Relaxed structures: SrNaIn2

A uniaxial stress strained SrNaIn2 along [110]. Positive strain is tensile. The atoms and the rest of the lattice relaxed, so that the only stress is the imposed one.

SrNaIn2 (Fm-3m), unstable to distortion according to a learned potential, relaxed in PBE:
{"group": "Fm-3m", "cell": {"a": 7.882}, "sites": [["In", "8c", 0.25, 0.25, 0.25], ["Na", "4b", 0, 0, 0.5], ["Sr", "4a", 0, 0, 0]]}

SrNaIn2 (Fm-3m), -0.8% uniaxial strain along [110], relaxed in PBE:
{"group": "Immm", "cell": {"a": 5.529, "b": 5.555, "c": 7.953}, "sites": [["In", "4j", 0, 0.5, 0.249], ["Na", "2c", 0, 0, 0.5], ["Sr", "2a", 0, 0, 0]]}

SrNaIn2 (Fm-3m), -1.6% uniaxial strain along [110], relaxed in PBE:
{"group": "Immm", "cell": {"a": 5.485, "b": 5.539, "c": 8.025}, "sites": [["In", "4j", 0, 0.5, 0.248], ["Na", "2c", 0, 0, 0.5], ["Sr", "2a", 0, 0, 0]]}

SrNaIn2 (Fm-3m), -2.4% uniaxial strain along [110], relaxed in PBE:
{"group": "Immm", "cell": {"a": 5.44, "b": 5.506, "c": 8.142}, "sites": [["In", "4j", 0, 0.5, 0.2474], ["Na", "2c", 0, 0, 0.5], ["Sr", "2a", 0, 0, 0]]}

SrNaIn2 (Fm-3m), -2.4% uniaxial strain along [110], relaxed in r2SCAN:
{"group": "Immm", "cell": {"a": 5.39, "b": 5.49, "c": 7.987}, "sites": [["In", "4j", 0, 0.5, 0.2458], ["Na", "2c", 0, 0, 0.5], ["Sr", "2a", 0, 0, 0]]}

SrNaIn2 (Fm-3m), -2.4% uniaxial strain along [110], other dimensions held, relaxed in PBE:
{"group": "Immm", "cell": {"a": 5.44, "b": 5.574, "c": 7.882}, "sites": [["In", "4j", 0, 0.5, 0.2453], ["Na", "2c", 0, 0, 0.5], ["Sr", "2a", 0, 0, 0]]}
